Relaxed structures: Sn5Ge3Si2

In Sn5Ge3Si2, every Sn atom was replaced by C or Pb. Each began in the structure of Sn5Ge3Si2, and the atoms and the lattice relaxed within its symmetry.

Sn5Ge3Si2 (R3m), relaxed in r2SCAN:
{"group": "R3m", "cell": {"a": 4.295, "c": 53.166}, "sites": [["Ge", "3a", 0, 0, 0.3452], ["Ge", "3a", 0, 0, 0.9515], ["Ge", "3a", 0, 0, 0.9981], ["Si", "3a", 0, 0, 0.6053], ["Si", "3a", 0, 0, 0.7988], ["Sn", "3a", 0, 0, 0.1482], ["Sn", "3a", 0, 0, 0.2013], ["Sn", "3a", 0, 0, 0.395], ["Sn", "3a", 0, 0, 0.5564], ["Sn", "3a", 0, 0, 0.7501]]}

Sn5Ge3Si2 (R3m), relaxed in PBEsol:
{"group": "R3m", "cell": {"a": 4.27, "c": 53.251}, "sites": [["Ge", "3a", 0, 0, 0.002], ["Ge", "3a", 0, 0, 0.0485], ["Ge", "3a", 0, 0, 0.6551], ["Si", "3a", 0, 0, 0.2012], ["Si", "3a", 0, 0, 0.3945], ["Sn", "3a", 0, 0, 0.2496], ["Sn", "3a", 0, 0, 0.4431], ["Sn", "3a", 0, 0, 0.6054], ["Sn", "3a", 0, 0, 0.7988], ["Sn", "3a", 0, 0, 0.8518]]}

Sn5Ge3Si2 (R3m), relaxed in HSE06:
{"group": "R3m", "cell": {"a": 4.293, "c": 53.053}, "sites": [["Ge", "3a", 0, 0, 0.0018], ["Ge", "3a", 0, 0, 0.0486], ["Ge", "3a", 0, 0, 0.6547], ["Si", "3a", 0, 0, 0.2011], ["Si", "3a", 0, 0, 0.3949], ["Sn", "3a", 0, 0, 0.2499], ["Sn", "3a", 0, 0, 0.4438], ["Sn", "3a", 0, 0, 0.6048], ["Sn", "3a", 0, 0, 0.7987], ["Sn", "3a", 0, 0, 0.8518]]}

C5Ge3Si2 (R3m), unstable to distortion according to a learned potential, relaxed in PBEsol:
{"group": "R3m", "cell": {"a": 2.733, "c": 52.134}, "sites": [["C", "3a", 0, 0, 0.2314], ["C", "3a", 0, 0, 0.4741], ["C", "3a", 0, 0, 0.5733], ["C", "3a", 0, 0, 0.817], ["C", "3a", 0, 0, 0.8463], ["Ge", "3a", 0, 0, 0.0058], ["Ge", "3a", 0, 0, 0.0568], ["Ge", "3a", 0, 0, 0.6139], ["Si", "3a", 0, 0, 0.1948], ["Si", "3a", 0, 0, 0.4366]]}

C5Ge3Si2 (R3m), unstable to distortion according to a learned potential, relaxed in HSE06:
{"group": "R3m", "cell": {"a": 2.741, "c": 52.308}, "sites": [["C", "3a", 0, 0, 0.2306], ["C", "3a", 0, 0, 0.4743], ["C", "3a", 0, 0, 0.5727], ["C", "3a", 0, 0, 0.8172], ["C", "3a", 0, 0, 0.8465], ["Ge", "3a", 0, 0, 0.0068], ["Ge", "3a", 0, 0, 0.0577], ["Ge", "3a", 0, 0, 0.6128], ["Si", "3a", 0, 0, 0.1943], ["Si", "3a", 0, 0, 0.4372]]}

Pb5Ge3Si2 (R3m), unstable to distortion according to a learned potential, relaxed in PBEsol:
{"group": "R3m", "cell": {"a": 3.658, "c": 71.461}, "sites": [["Ge", "3a", 0, 0, 0.3405], ["Ge", "3a", 0, 0, 0.9568], ["Ge", "3a", 0, 0, 0.9909], ["Pb", "3a", 0, 0, 0.1532], ["Pb", "3a", 0, 0, 0.1985], ["Pb", "3a", 0, 0, 0.3798], ["Pb", "3a", 0, 0, 0.5714], ["Pb", "3a", 0, 0, 0.7551], ["Si", "3a", 0, 0, 0.6097], ["Si", "3a", 0, 0, 0.7942]]}

Pb5Ge3Si2 (R3m), unstable to distortion according to a learned potential, relaxed in HSE06:
{"group": "R3m", "cell": {"a": 3.711, "c": 71.728}, "sites": [["Ge", "3a", 0, 0, 0.009], ["Ge", "3a", 0, 0, 0.0432], ["Ge", "3a", 0, 0, 0.6607], ["Pb", "3a", 0, 0, 0.2447], ["Pb", "3a", 0, 0, 0.4274], ["Pb", "3a", 0, 0, 0.6216], ["Pb", "3a", 0, 0, 0.8014], ["Pb", "3a", 0, 0, 0.8471], ["Si", "3a", 0, 0, 0.2055], ["Si", "3a", 0, 0, 0.3893]]}

Pb5Ge3Si2 (R3m), held on the lattice of Sn5Ge3Si2, relaxed in r2SCAN:
{"group": "R3m", "cell": {"a": 4.296, "c": 53.157}, "sites": [["Ge", "3a", 0, 0, 0.0062], ["Ge", "3a", 0, 0, 0.3232], ["Ge", "3a", 0, 0, 0.9573], ["Pb", "3a", 0, 0, 0.1482], ["Pb", "3a", 0, 0, 0.2041], ["Pb", "3a", 0, 0, 0.3817], ["Pb", "3a", 0, 0, 0.5665], ["Pb", "3a", 0, 0, 0.7485], ["Si", "3a", 0, 0, 0.6166], ["Si", "3a", 0, 0, 0.7977]]}

Pb5Ge3Si2 (R3m), held on the lattice of Sn5Ge3Si2, relaxed in PBEsol:
{"group": "R3m", "cell": {"a": 4.27, "c": 53.251}, "sites": [["Ge", "3a", 0, 0, 0.0427], ["Ge", "3a", 0, 0, 0.6792], ["Ge", "3a", 0, 0, 0.9923], ["Pb", "3a", 0, 0, 0.2523], ["Pb", "3a", 0, 0, 0.4313], ["Pb", "3a", 0, 0, 0.6215], ["Pb", "3a", 0, 0, 0.7955], ["Pb", "3a", 0, 0, 0.8518], ["Si", "3a", 0, 0, 0.2029], ["Si", "3a", 0, 0, 0.3805]]}

Pb5Ge3Si2 (R3m), held on the lattice of Sn5Ge3Si2, relaxed in HSE06:
{"group": "R3m", "cell": {"a": 4.293, "c": 53.049}, "sites": [["Ge", "3a", 0, 0, 0.0066], ["Ge", "3a", 0, 0, 0.322], ["Ge", "3a", 0, 0, 0.9571], ["Pb", "3a", 0, 0, 0.1486], ["Pb", "3a", 0, 0, 0.2045], ["Pb", "3a", 0, 0, 0.3807], ["Pb", "3a", 0, 0, 0.5666], ["Pb", "3a", 0, 0, 0.7488], ["Si", "3a", 0, 0, 0.6169], ["Si", "3a", 0, 0, 0.7982]]}
